Relaxed structures: C

Hydrostatic pressure was applied to C. The atoms and the lattice relaxed at each pressure.

C (R-3m), relaxed in rev-vdW-DF2 (Quantum ESPRESSO):
{"group": "R-3m", "cell": {"a": 2.465, "c": 9.841}, "sites": [["C", "6c", 0, 0, 0.3334]]}

C (R-3m), relaxed in optB88-vdW (VASP):
{"group": "R-3m", "cell": {"a": 2.466, "c": 9.987}, "sites": [["C", "6c", 0, 0, 0.1666]]}

C (R-3m), relaxed in optPBE-vdW (VASP):
{"group": "R-3m", "cell": {"a": 2.472, "c": 10.243}, "sites": [["C", "6c", 0, 0, 0.3334]]}

C (R-3m), relaxed in LDA (SIESTA) (doubtful: it relaxed to a cell whose proportions differ from the given one's by over 8%):
{"group": "R-3m", "cell": {"a": 2.466, "c": 9.112}, "sites": [["C", "6c", 0, 0, 0.3336]]}

C (R-3m), at 1.5 GPa, relaxed in r2SCAN+rVV10 (VASP):
{"group": "R-3m", "cell": {"a": 2.454, "c": 9.667}, "sites": [["C", "6c", 0, 0, 0.1666]]}

C (R-3m), at 1.5 GPa, relaxed in rev-vdW-DF2 (Quantum ESPRESSO):
{"group": "R-3m", "cell": {"a": 2.462, "c": 9.57}, "sites": [["C", "6c", 0, 0, 0.3335]]}

C (R-3m), at 1.5 GPa, relaxed in optB88-vdW (VASP):
{"group": "R-3m", "cell": {"a": 2.463, "c": 9.702}, "sites": [["C", "6c", 0, 0, 0.3335]]}

C (R-3m), at 1.5 GPa, relaxed in optPBE-vdW (VASP):
{"group": "R-3m", "cell": {"a": 2.469, "c": 9.901}, "sites": [["C", "6c", 0, 0, 0.3334]]}

C (R-3m), at 1.5 GPa, relaxed in LDA (SIESTA):
{"group": "R-3m", "cell": {"a": 2.463, "c": 8.983}, "sites": [["C", "6c", 0, 0, 0.3336]]}

C (R-3m), at 3 GPa, relaxed in r2SCAN+rVV10 (VASP):
{"group": "R-3m", "cell": {"a": 2.452, "c": 9.464}, "sites": [["C", "6c", 0, 0, 0.1666]]}

C (R-3m), at 3 GPa, relaxed in rev-vdW-DF2 (Quantum ESPRESSO):
{"group": "R-3m", "cell": {"a": 2.459, "c": 9.367}, "sites": [["C", "6c", 0, 0, 0.1665]]}

C (R-3m), at 3 GPa, relaxed in optB88-vdW (VASP):
{"group": "R-3m", "cell": {"a": 2.46, "c": 9.49}, "sites": [["C", "6c", 0, 0, 0.3335]]}

C (R-3m), at 3 GPa, relaxed in optPBE-vdW (VASP):
{"group": "R-3m", "cell": {"a": 2.466, "c": 9.655}, "sites": [["C", "6c", 0, 0, 0.1665]]}

C (R-3m), at 3 GPa, relaxed in LDA (SIESTA):
{"group": "R-3m", "cell": {"a": 2.46, "c": 8.834}, "sites": [["C", "6c", 0, 0, 0.1664]]}

C (R-3m), at 4.5 GPa, relaxed in r2SCAN+rVV10 (VASP):
{"group": "R-3m", "cell": {"a": 2.449, "c": 9.3}, "sites": [["C", "6c", 0, 0, 0.1665]]}

C (R-3m), at 4.5 GPa, relaxed in rev-vdW-DF2 (Quantum ESPRESSO):
{"group": "R-3m", "cell": {"a": 2.456, "c": 9.204}, "sites": [["C", "6c", 0, 0, 0.3335]]}

C (R-3m), at 4.5 GPa, relaxed in optB88-vdW (VASP):
{"group": "R-3m", "cell": {"a": 2.457, "c": 9.319}, "sites": [["C", "6c", 0, 0, 0.1665]]}

C (R-3m), at 4.5 GPa, relaxed in optPBE-vdW (VASP):
{"group": "R-3m", "cell": {"a": 2.463, "c": 9.461}, "sites": [["C", "6c", 0, 0, 0.3335]]}

C (R-3m), at 4.5 GPa, relaxed in LDA (SIESTA):
{"group": "R-3m", "cell": {"a": 2.457, "c": 8.743}, "sites": [["C", "6c", 0, 0, 0.3336]]}
